Crystal record: Sn3CO8 (C2)

This crystal was built from SiO2 (P41212) by replacing 25% of the Si by C in an ordered pattern, then replacing Si by Sn.

How was it computed?
PBEsol: plane-wave DFT (our DFT code), gave the structure
HSE06@PBE: hybrid DFT (GPAW), at the PBEsol geometry
SevenNet-0+D3(BJ): machine-learned potential, relaxed for itself

Computing times, on virtual CPUs of a shared Intel Xeon (Granite Rapids) server
Method | k-points | One run
PBEsol (our DFT code) | 5×5×4 | 66 s on 1 CPU
r2SCAN (our DFT code) | 5×5×4 | 70 s on 1 CPU
HSE06@PBE (GPAW) | 3×3×2 | not given
SevenNet-0+D3(BJ) | n/a | under 1 s on 1 CPU
One run is the wall time to compute the 12-atom cell from scratch, at fixed geometry with those k-points, plus any analysis of its bands, orbitals and charges, which differs between methods.

The cell's proportions changed by 55% as it relaxed. The HSE06@PBE k-mesh misses a band edge, which was reached by a step of 0.19 eV along the PBEsol bands. The formation energy's elemental references include diamond-cubic C.

What does the calculation predict?
Method | Band gap (eV) | Formation energy (eV/atom) | Volume per atom (Å³) | Bulk modulus (GPa)
PBEsol | 1.10 | −1.434 | 12.38 | n/a
HSE06@PBE | 2.83 | n/a | n/a | n/a
SevenNet-0+D3(BJ) | n/a | −1.464 | 12.67 | 107

In PBEsol the gap is indirect; the valence edge is mainly O p; the conduction edge is mainly Sn s, O p and O s.

What is known of its stability?
At 0 K, PBEsol finds no imaginary vibration at the zone centre.

Where are the atoms?
The crystal is monoclinic (C2). Its primitive cell in extended XYZ format, in Å:
12
Lattice="-4.1068 0.0646 0.0589 0.0699 -4.1067 -0.0589 -0.0595 0.0595 8.8107" pbc="T T T"
O -3.061 -3.109 3.137
O -1.133 -0.944 6.777
O -3.164 -3.006 5.674
O -0.999 -3.105 0.442
O -1.002 -1.074 2.034
O -1.292 -2.858 4.424
O -3.164 -0.944 8.369
O -2.916 -1.236 4.387
C -2.609 -2.553 4.405
Sn -3.229 -0.875 6.314
Sn -0.93 -3.17 2.497
Sn -1.05 -1.052 0